Relaxed structures: LiCr3O8

One point defect at a time was put into LiCr3O8: O vacancy (site 1 of 3); Cr vacancy (4-fold site); O interstitial. The perfect cell has 48 atoms. Its lattice was held, and the atoms relaxed.

A neutral O vacancy (site 1 of 3) in LiCr3O8 (Pnnm), 48-atom cell, spin-polarized, not the ground state, relaxed in r2SCAN:
47
Lattice="5.4473 0 -6.2225 -5.4473 0 -6.2225 -5.4473 8.2044 0" pbc="T T T"
O -5.447 8.148 -12.261
O -2.745 3.971 -12.085
Cr 0 0.898 -11.015
O -1.374 1.853 -11.048
Cr -2.759 4.939 -10.758
O -4.134 5.93 -10.749
O -5.447 8.19 -9.615
O -2.821 4.044 -9.46
Cr -5.447 6.361 -9.359
Li -2.767 2.057 -9.279
O -2.756 0.075 -9.171
O 2.756 0.075 -9.171
O 0 4.201 -9.005
O -6.788 6.43 -7.977
O -4.106 6.43 -7.977
O -1.341 6.377 -7.904
Cr -8.188 7.366 -7.894
Cr -2.707 7.366 -7.894
O -3.968 2.15 -7.652
Cr 0 3.248 -7.658
O -1.363 2.272 -7.636
O 1.363 2.272 -7.636
Cr -5.447 3.032 -7.6
O -5.447 4.435 -6.85
O -2.702 0.087 -6.531
O 2.702 0.087 -6.531
O 0 4.155 -6.37
Cr -2.707 2.026 -6.231
Cr 2.707 2.026 -6.231
Li 0 6.141 -6.235
Li -5.447 6.186 -6.204
O -5.447 8.151 -6.065
O -2.702 3.971 -5.863
Cr 0 0.83 -4.759
O -1.368 1.804 -4.764
O 1.368 1.804 -4.764
O -4.074 1.853 -4.825
Cr -2.689 4.939 -4.536
O -6.801 5.866 -4.508
O -4.093 5.866 -4.508
O -1.313 5.93 -4.527
O -5.447 8.047 -3.437
O -2.627 4.044 -3.237
Li -2.68 2.057 -3.056
Cr -5.447 6.127 -3.1
O -4.106 6.377 -1.682
O -1.479 2.15 -1.43

A neutral O vacancy (site 1 of 3) in LiCr3O8 (Pnnm), 48-atom cell, spin-polarized, not the ground state, relaxed in PBEsol:
47
Lattice="5.4242 0 -6.2231 -5.4242 0 -6.2231 -5.4242 8.2082 0" pbc="T T T"
O -5.424 8.139 -12.291
O -2.739 3.936 -12.059
O -1.388 1.853 -11.066
Cr 0 0.895 -11.044
Cr -2.755 4.92 -10.728
O -4.128 5.922 -10.72
O -5.424 8.186 -9.635
O -2.832 4.024 -9.422
Cr -5.424 6.393 -9.362
Li -2.699 2.059 -9.307
O -2.754 0.106 -9.189
O 2.754 0.106 -9.189
O 0 4.236 -8.971
O -6.75 6.451 -8.004
O -4.099 6.451 -8.004
O -1.324 6.393 -7.924
Cr -8.156 7.392 -7.911
Cr -2.693 7.392 -7.911
Cr -5.424 3.04 -7.66
O -3.966 2.16 -7.62
O -1.373 2.29 -7.607
O 1.373 2.29 -7.607
Cr 0 3.271 -7.624
O -5.424 4.438 -6.906
O -2.691 0.125 -6.546
O 2.691 0.125 -6.546
O 0 4.176 -6.332
Cr -2.692 2.031 -6.221
Cr 2.692 2.031 -6.221
Li -5.424 6.167 -6.18
Li 0 6.155 -6.233
O -5.424 8.125 -6.096
O -2.685 3.936 -5.836
Cr 0 0.802 -4.786
O -1.373 1.785 -4.793
O 1.373 1.785 -4.793
O -4.037 1.853 -4.843
Cr -2.669 4.92 -4.505
O -6.758 5.838 -4.478
O -4.09 5.838 -4.478
O -1.296 5.922 -4.497
O -5.424 8.011 -3.462
O -2.592 4.024 -3.199
Li -2.726 2.059 -3.084
Cr -5.424 6.128 -3.093
O -4.1 6.393 -1.701
O -1.459 2.16 -1.397

A neutral Cr vacancy (4-fold site) in LiCr3O8 (Pnnm), 48-atom cell, spin-polarized, not the ground state, relaxed in r2SCAN:
47
Lattice="5.4473 0 -6.2225 -5.4473 0 -6.2225 -5.4473 8.2044 0" pbc="T T T"
O -5.477 8.108 -12.251
O -2.724 3.991 -12.067
Cr -0.021 0.814 -10.971
O -1.382 1.807 -11.002
Cr -2.724 4.953 -10.725
O -4.096 5.921 -10.702
O -5.452 8.077 -9.61
O -2.724 4.033 -9.449
Cr -5.575 6.127 -9.421
Li -2.724 2.044 -9.316
O -2.724 0.053 -9.163
O 2.724 0.109 -9.174
O -5.443 4.258 -8.982
O -0.004 4.258 -8.982
O -6.775 6.343 -7.931
O -4.099 6.432 -7.945
O -1.348 6.432 -7.945
Cr -8.171 7.316 -7.903
Cr -2.724 7.387 -7.899
O -4.066 2.317 -7.602
O -1.382 2.317 -7.602
O 1.388 2.354 -7.629
Cr -5.438 3.289 -7.636
Cr -0.009 3.289 -7.636
O -2.724 0.038 -6.557
O 2.724 0.155 -6.555
O -5.42 4.186 -6.346
O -0.028 4.186 -6.346
Li -5.342 6.16 -6.29
Li -0.106 6.16 -6.29
Cr -2.724 2.004 -6.175
Cr 2.724 2.062 -6.202
O -5.417 8.108 -6.028
O -2.724 3.821 -5.606
O -4.08 1.745 -4.789
O -1.368 1.745 -4.789
O 1.382 1.807 -4.78
Cr 0.021 0.814 -4.748
O -6.799 5.921 -4.479
O -4.25 6.026 -4.38
O -1.197 6.026 -4.38
O -2.724 3.967 -4.331
O -5.442 8.077 -3.387
Li -2.724 2.122 -3.18
Cr -5.319 6.127 -3.199
O -4.119 6.343 -1.709
O -1.388 2.354 -1.407

A neutral Cr vacancy (4-fold site) in LiCr3O8 (Pnnm), 48-atom cell, spin-polarized, not the ground state, relaxed in PBEsol:
47
Lattice="5.4242 0 -6.2231 -5.4242 0 -6.2231 -5.4242 8.2082 0" pbc="T T T"
O -5.461 8.089 -12.289
O -2.712 3.951 -12.016
Cr -0.02 0.791 -11.002
O -1.391 1.788 -11.021
Cr -2.712 4.912 -10.665
O -4.09 5.892 -10.634
O -5.428 8.031 -9.652
Cr -5.567 6.112 -9.459
O -2.712 4.003 -9.38
Li -2.712 2.035 -9.296
O -2.712 0.065 -9.203
O 2.712 0.136 -9.2
O -5.426 4.296 -8.945
O 0.002 4.296 -8.945
O -6.728 6.371 -7.975
O -4.087 6.46 -7.965
O -1.337 6.46 -7.965
Cr -8.136 7.347 -7.926
Cr -2.712 7.417 -7.92
O -4.033 2.343 -7.556
O -1.392 2.343 -7.556
O 1.391 2.378 -7.578
Cr -5.416 3.32 -7.594
Cr -0.009 3.32 -7.594
O -2.712 0.071 -6.584
O 2.712 0.199 -6.58
Li -5.368 6.191 -6.416
Li -0.056 6.191 -6.416
O -5.38 4.236 -6.308
O -0.045 4.236 -6.308
Cr -2.712 2.03 -6.16
Cr 2.712 2.066 -6.186
O -5.387 8.089 -6.065
O -2.712 3.751 -5.563
Cr 0.02 0.791 -4.779
O -4.051 1.726 -4.814
O -1.373 1.726 -4.814
O 1.391 1.788 -4.798
O -6.758 5.892 -4.411
O -4.224 5.98 -4.375
O -1.2 5.98 -4.375
O -2.712 3.929 -4.285
O -5.42 8.031 -3.429
Li -2.712 2.151 -3.181
Cr -5.281 6.112 -3.236
O -4.12 6.371 -1.752
O -1.391 2.378 -1.355

A neutral O interstitial in LiCr3O8 (Pnnm), 48-atom cell, spin-polarized, not the ground state, relaxed in r2SCAN:
49
Lattice="5.4473 0 -6.2225 -5.4473 0 -6.2225 -5.4473 8.2044 0" pbc="T T T"
O -5.437 8.12 -12.289
O -2.718 3.971 -12.115
Cr 0.004 0.815 -11
O -1.37 1.788 -11.032
Cr -2.721 4.904 -10.754
O -4.053 5.914 -10.724
O -5.462 8.04 -9.674
O -2.724 3.997 -9.469
Li -2.715 2.046 -9.321
Cr -5.391 6.117 -9.313
O 2.733 0.011 -9.194
O -2.694 0.114 -9.088
O -5.379 4.188 -8.963
O -0.04 4.186 -8.995
O -6.788 6.358 -7.939
O -4.107 6.39 -7.866
Cr -8.162 7.337 -7.867
Cr -2.722 7.352 -7.88
O -1.35 6.374 -7.85
O 1.407 2.268 -7.677
Cr 0.009 3.208 -7.669
O -4.055 2.23 -7.609
O -1.362 2.228 -7.615
Cr -5.428 3.206 -7.647
O 2.742 0.161 -6.59
O -2.715 0.047 -6.493
O -5.468 4.095 -6.355
O 0.053 4.107 -6.386
Li -5.567 6.116 -6.29
Cr -2.709 1.994 -6.199
Cr 2.734 2.051 -6.234
Li 0.086 6.119 -6.234
O -5.448 8.115 -6.061
O -2.676 3.935 -5.918
Cr 0.016 0.811 -4.772
O -4.057 1.778 -4.784
O -1.366 1.778 -4.779
O 1.392 1.781 -4.809
O -3.254 6.564 -4.716
Cr -2.571 4.927 -4.607
O -4.402 5.725 -4.645
O -1.057 5.663 -4.592
O -6.824 5.898 -4.495
O -5.426 8.04 -3.442
O -2.719 4.145 -3.246
Li -2.716 2.058 -3.109
Cr -5.509 6.118 -3.067
O -4.095 6.371 -1.723
O -1.381 2.268 -1.444

A neutral O interstitial in LiCr3O8 (Pnnm), 48-atom cell, spin-polarized, not the ground state, relaxed in PBEsol:
49
Lattice="5.4242 0 -6.2231 -5.4242 0 -6.2231 -5.4242 8.2082 0" pbc="T T T"
O -5.413 8.103 -12.326
O -2.706 3.933 -12.087
O -1.375 1.772 -11.06
Cr 0.003 0.793 -11.031
Cr -2.707 4.885 -10.727
O -4.039 5.907 -10.699
O -5.441 8.004 -9.705
O -2.712 3.982 -9.433
Li -2.704 2.048 -9.321
Cr -5.371 6.12 -9.318
O 2.72 0.043 -9.213
O -2.686 0.128 -9.131
O -0.04 4.229 -8.967
O -5.352 4.228 -8.931
O -6.75 6.374 -7.971
O -4.102 6.409 -7.894
O -1.337 6.394 -7.873
Cr -8.127 7.36 -7.9
Cr -2.714 7.378 -7.901
O 1.412 2.287 -7.654
O -4.026 2.245 -7.585
O -1.365 2.243 -7.592
Cr -5.405 3.227 -7.618
Cr 0.009 3.231 -7.644
O 2.723 0.19 -6.603
O -2.703 0.083 -6.527
O 0.057 4.127 -6.354
O -5.447 4.112 -6.317
Li -5.548 6.116 -6.302
Cr -2.697 1.996 -6.201
Cr 2.721 2.049 -6.232
Li 0.088 6.119 -6.236
O -5.431 8.097 -6.092
O -2.658 3.889 -5.891
Cr 0.015 0.789 -4.799
O -4.029 1.76 -4.81
O -1.372 1.76 -4.802
O 1.395 1.767 -4.835
O -3.226 6.553 -4.727
Cr -2.56 4.908 -4.586
O -1.036 5.644 -4.566
O -4.384 5.735 -4.632
O -6.781 5.885 -4.47
O -5.405 8.007 -3.467
O -2.717 4.14 -3.211
Li -2.704 2.074 -3.107
Cr -5.488 6.127 -3.062
O -4.087 6.385 -1.753
O -1.387 2.285 -1.418
